Relaxed structures from a DFT study of Pd on Ga's site in GaAs (F-43m)

They can include metastable forms, forms that only their symmetry keeps from distorting, and reference structures, such as a clean host or a free molecule. Many lattices were held, and may come from another functional.

A supercell with the defect (32 As, 31 Ga and 1 Pd atoms, charge -1), relaxed in r2SCAN:
64
Lattice="0 11.3437 0 -11.3437 0 0 0 0 11.3437" pbc="T T T"
Ga -8.571 2.808 0.029
Ga -2.772 8.532 0.029
As -10.036 1.445 1.446
As -4.212 1.399 1.4
As -7.088 4.235 1.409
As -1.419 4.258 1.426
As -9.925 7.081 1.426
As -4.256 7.104 1.409
As -7.132 9.94 1.4
As -1.308 9.895 1.445
Ga -8.571 0.029 2.809
Ga -5.655 2.813 2.813
Ga -8.493 5.666 2.829
Ga -2.85 5.674 2.829
Ga -5.689 8.527 2.813
Ga -2.772 11.311 2.808
Ga -11.33 2.881 2.881
Ga -0.014 8.46 2.88
As -7.088 1.408 4.236
As -4.263 4.245 4.245
As -7.081 7.095 4.246
As -4.256 9.931 4.236
As -1.419 1.425 4.259
As -9.905 4.279 4.28
As -1.438 7.061 4.279
As -9.925 9.914 4.259
Ga -8.493 2.828 5.667
Ga -2.85 2.828 5.674
Ga -5.672 5.67 5.67
Ga 0 5.67 5.67
Ga -8.494 8.512 5.674
Ga -2.85 8.511 5.666
Ga -5.672 11.342 5.67
Ga 0 11.342 5.67
As -9.925 1.425 7.082
As -4.256 1.408 7.105
As -7.081 4.245 7.095
As -1.438 4.279 7.061
As -9.905 7.061 7.062
As -4.263 7.095 7.095
As -7.088 9.931 7.105
As -1.419 9.914 7.082
Ga -2.773 0.028 8.532
Ga -5.689 2.812 8.527
Ga -0.014 2.88 8.46
Ga -8.494 5.673 8.512
Ga -2.85 5.666 8.512
Ga -11.33 8.459 8.46
Ga -5.655 8.527 8.527
Ga -8.571 11.311 8.532
As -7.132 1.399 9.941
As -1.308 1.444 9.895
As -4.256 4.235 9.932
As -9.925 4.258 9.915
As -7.088 7.104 9.932
As -1.419 7.081 9.915
As -10.036 9.894 9.895
As -4.212 9.94 9.941
Ga -2.772 2.808 11.312
Ga -5.672 5.67 11.342
Ga 0 5.67 11.342
Ga -8.571 8.532 11.312
Pd -11.342 11.342 11.342
Ga -5.672 11.342 11.342

A supercell with the defect (108 As, 107 Ga and 1 Pd atoms, charge -1), relaxed in r2SCAN:
216
Lattice="0 17.0155 0 -17.0155 0 0 0 0 17.0155" pbc="T T T"
Ga -5.625 0 0
Ga -14.261 2.823 0.037
Ga -8.508 2.823 0
Ga -11.348 5.663 0.006
Ga -5.657 5.653 -0.002
Ga 0.001 5.678 0
Ga -14.174 8.509 0
Ga -8.507 8.507 0.003
Ga -2.841 8.509 0
Ga -5.667 11.354 0.007
Ga -8.507 14.194 -0.001
Ga -2.751 14.199 0.047
As -9.943 1.411 1.41
As -4.183 1.4 1.41
As -12.779 4.25 1.414
As -7.077 4.235 1.415
As -1.41 4.274 1.437
As -15.594 7.095 1.42
As -9.92 7.082 1.416
As -4.265 7.094 1.418
As -12.754 9.926 1.418
As -7.097 9.935 1.416
As -1.423 9.923 1.419
As -15.614 12.753 1.431
As -9.941 12.782 1.413
As -4.236 12.767 1.414
As -12.838 15.616 1.4
As -7.073 15.604 1.411
As -1.291 15.566 1.45
As -15.744 1.494 1.458
Ga -14.282 0.035 2.802
Ga -8.507 0.001 2.821
Ga -11.362 2.832 2.83
Ga -5.631 2.813 2.814
Ga -14.172 5.68 2.841
Ga -8.502 5.657 2.83
Ga -2.842 5.681 2.834
Ga -11.333 8.509 2.833
Ga -5.686 8.51 2.834
Ga -0.001 8.51 2.837
Ga -14.181 11.343 2.829
Ga -2.844 11.337 2.842
Ga -8.517 11.36 2.829
Ga -11.388 14.204 2.811
Ga -5.654 14.184 2.832
Ga -2.751 16.968 2.816
Ga -17.007 2.916 2.918
Ga -0.034 14.12 2.896
As -12.794 1.414 4.235
As -7.077 1.414 4.236
As -9.929 4.245 4.245
As -12.768 12.766 4.249
As -7.09 12.771 4.245
As -9.941 15.602 4.233
As -4.236 15.602 4.249
As -1.415 1.43 4.267
As -15.581 4.312 4.313
As -4.251 4.251 4.253
As -12.75 7.096 4.255
As -7.096 7.083 4.252
As -1.423 7.096 4.259
As -15.596 9.924 4.257
As -9.922 9.932 4.251
As -4.267 9.92 4.255
As -1.435 12.71 4.306
As -15.614 15.584 4.262
Ga -11.357 0.004 5.654
Ga -0.002 0.002 5.674
Ga -14.174 2.841 5.68
Ga -8.501 2.829 5.656
Ga -2.839 2.83 5.678
Ga -11.337 5.669 5.668
Ga -5.674 5.665 5.667
Ga -0.004 5.703 5.702
Ga -14.174 8.51 5.669
Ga -8.509 8.508 5.67
Ga -2.844 8.508 5.672
Ga -5.68 11.347 5.668
Ga -0.001 11.318 5.697
Ga -11.344 11.351 5.665
Ga -14.181 14.187 5.673
Ga -8.517 14.187 5.656
Ga -2.844 14.174 5.678
Ga -5.667 17.008 5.661
As -15.595 1.419 7.094
As -9.923 1.415 7.078
As -4.266 1.417 7.093
As -7.096 4.249 7.086
As -12.749 4.254 7.095
As -1.422 4.257 7.095
As -15.59 7.105 7.104
As -9.924 7.089 7.09
As -4.261 7.085 7.089
As -12.756 9.929 7.087
As -7.092 9.925 7.09
As -1.427 9.912 7.103
As -15.596 12.759 7.091
As -9.922 12.764 7.083
As -4.267 12.76 7.095
As -12.754 15.598 7.09
As -7.097 15.599 7.08
As -1.423 15.596 7.093
Ga -14.174 0 8.507
Ga -2.841 0 8.506
Ga -11.33 2.833 8.506
Ga -5.682 2.832 8.51
Ga 0 2.838 8.508
Ga -14.173 5.673 8.507
Ga -8.507 5.669 8.508
Ga -2.842 5.67 8.509
Ga -11.342 8.508 8.507
Ga -5.674 8.507 8.509
Ga -0.003 8.507 8.509
Ga -14.174 11.346 8.505
Ga -8.509 11.346 8.507
Ga -2.844 11.343 8.507
Ga -11.333 14.182 8.507
Ga -5.686 14.181 8.506
Ga -0.001 14.178 8.506
Ga -8.507 17.013 8.508
As -12.75 1.417 9.921
As -7.091 1.414 9.94
As -1.421 1.418 9.921
As -9.918 4.249 9.933
As -15.593 4.259 9.92
As -4.265 4.251 9.924
As -12.754 7.087 9.929
As -7.091 7.088 9.928
As -1.426 7.099 9.916
As -15.59 9.912 9.91
As -9.924 9.925 9.927
As -4.261 9.927 9.93
As -12.75 12.761 9.919
As -7.096 12.764 9.932
As -1.423 12.756 9.919
As -15.594 15.595 9.92
As -9.92 15.599 9.934
As -4.265 15.597 9.921
Ga 0.001 0 11.338
Ga -14.172 2.834 11.333
Ga -2.838 2.838 11.34
Ga -17.011 5.695 11.32
Ga -11.34 5.666 11.35
Ga -5.676 5.667 11.349
Ga -14.173 8.509 11.343
Ga -8.507 8.507 11.347
Ga -2.842 8.506 11.346
Ga -11.337 11.347 11.346
Ga -0.004 11.314 11.313
Ga -14.172 14.175 11.335
Ga -2.842 14.181 11.334
Ga -5.657 0.002 11.363
Ga -8.511 2.828 11.362
Ga -5.674 11.348 11.35
Ga -8.502 14.186 11.358
Ga -11.348 17.01 11.352
As -15.597 1.431 12.739
As -1.429 4.299 12.716
As -15.581 12.703 12.704
As -1.41 15.578 12.741
As -9.939 1.414 12.78
As -4.218 1.409 12.784
As -7.082 4.242 12.774
As -12.764 4.252 12.764
As -15.593 7.095 12.757
As -9.918 7.082 12.766
As -4.265 7.092 12.764
As -12.749 9.92 12.761
As -7.096 9.93 12.766
As -1.422 9.921 12.758
As -9.929 12.77 12.771
As -4.251 12.763 12.764
As -12.779 15.602 12.766
As -7.077 15.6 12.781
Ga -17.007 2.904 14.112
Ga -17.007 14.097 14.1
Ga -8.508 0 14.193
Ga -2.732 0.02 14.217
Ga -11.385 2.813 14.203
Ga -5.65 2.826 14.189
Ga -14.172 5.683 14.181
Ga -8.511 5.654 14.188
Ga -2.838 5.676 14.178
Ga -11.33 8.509 14.182
Ga -5.682 8.505 14.184
Ga 0 8.508 14.177
Ga -14.174 11.335 14.174
Ga -2.839 11.338 14.185
Ga -8.501 11.359 14.187
Ga -11.362 14.186 14.184
Ga -5.632 14.201 14.202
Ga -14.261 16.978 14.192
As -15.744 15.558 15.521
As -12.836 1.405 15.61
As -7.074 1.409 15.606
As -1.243 1.452 15.563
As -9.939 4.236 15.601
As -4.218 4.231 15.606
As -15.597 4.276 15.584
As -12.75 7.095 15.598
As -7.091 7.076 15.602
As -1.421 7.095 15.597
As -15.595 9.921 15.596
As -9.923 9.938 15.601
As -4.266 9.923 15.599
As -1.415 12.748 15.586
As -12.794 12.78 15.602
As -7.077 12.779 15.602
As -9.943 15.605 15.605
As -4.183 15.606 15.616
Pd -16.971 0.002 17.014
Ga -11.39 0.004 17.012
Ga -2.732 2.798 16.996
Ga -0.002 11.341 17.013
Ga -11.357 11.361 17.011
Ga -14.282 14.214 16.981

A supercell with the defect (32 As, 31 Ga and 1 Pd atoms, charge -1), relaxed in HSE06 with r2SCAN's correction to the forces for the k-mesh:
64
Lattice="0 11.3332 0 -11.3332 0 0 0 0 11.3332" pbc="T T T"
Ga -8.575 2.794 0.033
Ga -11.331 5.666 0.002
Ga -2.762 8.522 0.028
Ga -5.663 11.331 0.002
As -10.051 1.423 1.44
As -4.196 1.399 1.395
As -7.083 4.222 1.406
As -1.416 4.257 1.425
As -9.904 7.07 1.426
As -4.251 7.1 1.408
As -7.125 9.934 1.399
As -1.292 9.85 1.483
Ga -8.568 0.034 2.801
Ga -5.644 2.807 2.808
Ga -8.479 5.656 2.828
Ga -2.848 5.668 2.826
Ga -5.684 8.522 2.811
Ga -2.762 11.305 2.811
Ga -11.32 2.877 2.875
Ga -11.319 8.428 2.905
As -7.081 1.407 4.227
As -4.259 4.242 4.241
As -7.071 7.089 4.244
As -4.251 9.925 4.233
As -1.414 1.428 4.259
As -9.895 4.274 4.273
As -1.438 7.051 4.282
As -9.904 9.908 4.263
Ga -5.672 0.004 5.667
Ga -8.481 2.827 5.658
Ga -2.85 2.827 5.669
Ga -11.328 5.667 5.666
Ga -5.665 5.667 5.667
Ga -8.479 8.506 5.677
Ga -2.847 8.507 5.665
Ga -11.331 11.331 5.667
As -1.439 4.285 7.048
As -9.909 1.426 7.073
As -4.254 1.411 7.098
As -7.074 4.245 7.088
As -9.895 7.06 7.06
As -4.259 7.093 7.091
As -7.084 9.928 7.111
As -1.416 9.909 7.076
Ga -11.331 2.904 8.429
Ga -2.767 0.039 8.519
Ga -5.687 2.813 8.52
Ga -8.481 5.675 8.507
Ga -2.85 5.664 8.506
Ga -11.32 8.458 8.457
Ga -5.644 8.525 8.526
Ga -8.575 11.3 8.54
As -1.303 1.484 9.85
As -7.125 1.398 9.935
As -4.254 4.235 9.922
As -9.909 4.261 9.907
As -7.081 7.107 9.926
As -1.414 7.074 9.905
As -10.051 9.893 9.911
As -4.196 9.938 9.934
Pd -0.1 0.002 11.331
Ga -2.767 2.814 11.294
Ga -5.671 5.666 11.329
Ga -8.568 8.532 11.3

A supercell with the defect (32 As, 31 Ga and 1 Pd atoms, charge -1), relaxed in PBEsol with r2SCAN's correction to the forces for the k-mesh:
64
Lattice="0 11.3667 0 -11.3667 0 0 0 0 11.3667" pbc="T T T"
Ga -5.684 0 0
Pd 0 0 0
Ga -8.517 2.832 0.026
Ga -5.684 5.683 0
Ga 0 5.683 0
Ga -2.851 8.533 0.026
As -9.929 1.368 1.368
As -4.266 1.426 1.425
As -1.414 4.241 1.412
As -7.099 4.279 1.428
As -9.952 7.127 1.412
As -4.267 7.088 1.428
As -7.1 9.941 1.425
As -1.437 9.999 1.368
Ga -8.517 0.025 2.833
Ga -11.329 2.796 2.796
Ga -5.688 2.846 2.847
Ga -8.542 5.691 2.839
Ga -2.826 5.675 2.839
Ga -5.679 8.52 2.847
Ga -0.038 8.57 2.796
Ga -2.851 11.341 2.833
As -1.414 1.413 4.24
As -9.952 9.955 4.24
As -7.099 1.429 4.278
As -9.954 4.256 4.255
As -4.254 4.264 4.263
As -7.112 7.104 4.263
As -1.412 7.111 4.255
As -4.267 9.939 4.278
Ga -5.684 0 5.684
Ga 0 0 5.684
Ga -8.542 2.838 5.692
Ga -2.826 2.838 5.675
Ga -5.684 5.683 5.684
Ga 0 5.683 5.684
Ga -8.542 8.528 5.675
Ga -2.826 8.528 5.692
As -9.952 1.413 7.126
As -4.267 1.429 7.087
As -7.112 4.264 7.103
As -1.412 4.256 7.11
As -9.954 7.111 7.11
As -4.254 7.104 7.103
As -7.099 9.939 7.087
As -1.414 9.955 7.126
Ga -2.851 0.025 8.534
Ga -5.679 2.846 8.521
Ga -8.542 5.675 8.529
Ga -2.826 5.691 8.529
Ga -5.688 8.52 8.521
Ga -8.517 11.341 8.534
Ga -0.038 2.796 8.571
Ga -11.329 8.57 8.571
As -7.1 1.426 9.941
As -4.267 4.279 9.938
As -7.099 7.088 9.938
As -4.266 9.941 9.941
As -1.437 1.368 9.998
As -9.952 4.241 9.954
As -1.414 7.127 9.954
As -9.929 9.999 9.998
Ga -2.851 2.832 11.342
Ga -8.517 8.533 11.342
